Computed properties of SeMoO6 (P4/mmm)

SeMoO6 was derived from WMoO6 (P4/mmm; itself made from WO3 by substitution) by replacing W by Se.

We optimised the atoms and lattice with plane-wave PBE in GPAW, keeping the symmetry. For comparison we relaxed it with PBEsol+U (VASP; U = 3.5 eV on Mo d) and the machine-learned potential PET-MAD-S 1.6.

Computing times, on virtual CPUs of a shared server
Method | k-points | One run
PBE (GPAW) | 10×10×5 | 3.1 min on 2 CPUs
PBEsol+U (VASP) | 10×10×5 | not given
r2SCAN (VASP) | 10×10×5 | not given
PET-MAD-S 1.6 | n/a | under 1 s on 1 CPU
One run is the wall time to compute the 8-atom cell from scratch, at fixed geometry with those k-points, plus any analysis of its bands, orbitals and charges, which differs between methods.

A machine-learned potential finds that this structure, once disturbed, distorts and gains at least 230 meV per atom. The density of states is a broadened average over interpolated bands, and can be 20% or more from the value at the Fermi level itself.

The crystal is tetragonal (P4/mmm). Its primitive cell in extended XYZ format, in Å:
8
Lattice="3.7745 0 0 0 3.7745 0 0 0 7.4833" pbc="T T T"
O 0 1.887 0
O 1.887 0 0
O 0 0 1.89
O 0 1.887 3.742
O 1.887 0 3.742
O 0 0 5.593
Mo 0 0 0
Se 0 0 3.742

Formation energy (eV/atom): PBE gives −0.833
Volume per atom (Å³): PBE gives 13.33, PBEsol+U gives 12.85, PET-MAD-S 1.6 gives 12.55
Bulk modulus (GPa): PET-MAD-S 1.6 gives 166
Density of states at E_F (states/eV per atom): PBE gives 0.52, PBEsol+U gives 0.45

It has no band gap in PBE, and the states at the Fermi level are mainly O p.

At 0 K, PET-MAD-S 1.6 finds it unstable, with imaginary vibration at the zone centre (down to 268i cm⁻¹).